Computed properties of LaHf2NbO8 (I-4)

This crystal was derived from ScHf2NbO8 (I-4; itself made from ZrSiO4 by substitution) by replacing Sc by La.

Our DFT code relaxed the cell in HSE06, with our DFT code's soft PAW datasets, plane waves to 420 eV, Gaussian smearing of 0.02 eV. A copy was also relaxed with r2SCAN (our DFT code), the machine-learned potential MACE-MPA-0 and r2SCAN+rVV10 (our DFT code).

Computing times, on virtual CPUs of a shared AMD EPYC server
Method | k-points | One run
HSE06 (our DFT code) | 6×6×6 | 71 s on 6 CPUs
HSE06 (VASP) | 3×3×3 | not given
r2SCAN (our DFT code) | 6×6×6 | 60 s on 1 CPU
r2SCAN+rVV10 (our DFT code) | 6×6×6 | 39 s on 1 CPU
MVS (VASP) | 6×6×6 | not given
TPSSh (VASP) | 3×3×3 | not given
HSE06+BSE (VASP) | 5×5×5 | not given
MACE-MPA-0 | n/a | under 1 s on 1 CPU
One run is the wall time to compute the 12-atom cell from scratch, at fixed geometry with those k-points, plus any analysis of its bands, orbitals and charges, which differs between methods. Semilocal runs correct the energies, forces and stresses of HSE06 (VASP) for a coarse k-mesh, and a single run's time leaves them out. The time of a method with +BSE in its name includes its semilocal bands and screening, but not the run whose gap it borrows.

A machine-learned potential finds that this structure, once disturbed, distorts and gains at least 7 meV per atom.

{"space_group": "I-4 (No. 82)", "abc_angstrom": [5.263, 5.263, 10.696], "angles": [90, 90, 90], "sites": [["O", "8g", 0.2007, 0.2756, 0.3414], ["O", "8g", 0.2733, 0.165, 0.1056], ["La", "2b", 0, 0, 0.5], ["Nb", "2c", 0, 0.5, 0.25], ["Hf", "2a", 0, 0, 0], ["Hf", "2d", 0.5, 0, 0.25]]}

La has 8 O at 2.41 to 2.47 Å; Hf has 8 O at 2.02 to 2.60 Å; Nb has 4 O at 1.86 Å.

Band gap (eV): HSE06 gives 5.15, r2SCAN gives 3.94, r2SCAN+rVV10 gives 3.92
Formation energy (eV/atom): HSE06 gives −3.340, r2SCAN gives −3.503, MACE-MPA-0 gives −3.394, r2SCAN+rVV10 gives −3.561
Volume per atom (Å³): HSE06 gives 12.34, r2SCAN gives 12.38, MACE-MPA-0 gives 12.64, r2SCAN+rVV10 gives 12.26
Highest TO phonon at Γ (cm⁻¹): MACE-MPA-0 gives 779

In HSE06 the gap is direct.

At 0 K, PBEsol in our DFT code finds it unstable against strain.